Crystal record: Hf3ZrPt4Ga2Bi2 (C2)

This crystal was built from Zr2Pt2GaBi (I-42d) by replacing 75% of the Zr by Hf in an ordered pattern.

Structure relaxed by HSE06 in a DFT program. Relaxed separately: r2SCAN and the machine-learned potential PET-OMAD-S.

Computing times, on virtual CPUs of a shared AMD EPYC server
Method | k-points | One run
HSE06 | 5×5×5 | 2.4 min on 8 CPUs
r2SCAN | 5×5×5 | 2.5 min on 2 CPUs
r2SCAN+D3(BJ)-ATM | 5×5×5 | 2.3 min on 1 CPU
DD-RSH-CAM | 3×3×3 | 2.4 min on 2 CPUs
PET-OMAD-S | n/a | under 1 s on 1 CPU
One run is the wall time to compute the 12-atom cell from scratch, at fixed geometry with those k-points, plus any analysis of its bands, orbitals and charges, which differs between methods. One run of DD-RSH-CAM leaves out the run for its permittivity.

Spin-orbit coupling is left out of the properties listed below, though the crystal holds Bi and Pt.

The crystal is monoclinic (C2). Its primitive cell in extended XYZ format, in Å:
12
Lattice="-2.5497 7.2939 0.0041 -7.7267 0.004 -0.0041 5.1406 -3.6456 4.4764" pbc="T T T"
Ga -1.275 3.65 2.24
Ga -10.276 7.297 0
Hf -3.782 5.43 2.24
Hf 1.23 1.87 2.24
Hf -7.769 5.517 0
Zr -2.505 1.779 0
Pt -3.825 2.787 2.305
Pt -7.742 2.696 0.054
Pt 1.249 -0.953 2.171
Pt 0.044 2.776 4.423
Bi -3.863 0.004 2.236
Bi -5.132 3.644 0

At 0 K, PET-OMAD-S finds no imaginary vibration at the zone centre.

Band gap (eV): HSE06 gives 1.16, r2SCAN gives 0.97
Formation energy (eV/atom): HSE06 gives −1.025, r2SCAN gives −0.940, PET-OMAD-S gives −0.826
Volume per atom (Å³): HSE06 gives 21.02, r2SCAN gives 21.12, PET-OMAD-S gives 20.74
Bulk modulus (GPa): PET-OMAD-S gives 138
Harmonic-mean electron mass (m_e): HSE06 gives 0.641, r2SCAN gives 0.720
Harmonic-mean hole mass (m_e): HSE06 gives 0.41, r2SCAN gives 0.37

In HSE06 the gap is direct.